Relaxed structures: K3N

The amount of P in K3N was varied, by putting it in place of one N atom in cells of 24 and 16 atoms. In each cell the atoms and the lattice relaxed.

K3N (P63/mcm), relaxed in r2SCAN (VASP):
{"group": "P6_3/mcm", "cell": {"a": 7.747, "c": 7.212}, "sites": [["K", "6g", 0, 0.2613, 0.25], ["N", "2b", 0, 0, 0]]}

K3N (P63/mcm), relaxed in PBEsol (VASP):
{"group": "P6_3/mcm", "cell": {"a": 7.581, "c": 7.119}, "sites": [["K", "6g", 0, 0.2647, 0.25], ["N", "2b", 0, 0, 0]]}

P substituting for N in K3N (P63/mcm), 16.7% P, relaxed in r2SCAN (VASP):
{"group": "R-3m", "cell": {"a": 13.121, "c": 22.965}, "sites": [["K", "18h", 0.0874, 0.1747, 0.2617], ["K", "18h", 0.0891, 0.1782, 0.5792], ["K", "18h", 0.0909, 0.1817, 0.8974], ["N", "3b", 0, 0, 0.5], ["N", "6c", 0, 0, 0.1803], ["N", "6c", 0, 0, 0.3425], ["P", "3a", 0, 0, 0]]}

P substituting for N in K3N (P63/mcm), 16.7% P, relaxed in PBEsol (VASP):
{"group": "R-3m", "cell": {"a": 13.012, "c": 22.441}, "sites": [["K", "18h", 0.0879, 0.1759, 0.2605], ["K", "18h", 0.0893, 0.1786, 0.5798], ["K", "18h", 0.0921, 0.1843, 0.8982], ["N", "3b", 0, 0, 0.5], ["N", "6c", 0, 0, 0.1785], ["N", "6c", 0, 0, 0.3412], ["P", "3a", 0, 0, 0]]}

P substituting for N in K3N (P63/mcm), 25% P, relaxed in r2SCAN (VASP):
{"group": "P-31m", "cell": {"a": 7.709, "c": 15.37}, "sites": [["K", "6k", 0, 0.2599, 0.6182], ["K", "6k", 0, 0.2761, 0.149], ["N", "1b", 0, 0, 0.5], ["N", "2e", 0, 0, 0.2597], ["P", "1a", 0, 0, 0]]}

P substituting for N in K3N (P63/mcm), 25% P, relaxed in PBEsol (VASP):
{"group": "P-31m", "cell": {"a": 7.594, "c": 15.0}, "sites": [["K", "6k", 0, 0.2621, 0.619], ["K", "6k", 0, 0.2814, 0.1481], ["N", "1b", 0, 0, 0.5], ["N", "2e", 0, 0, 0.2567], ["P", "1a", 0, 0, 0]]}
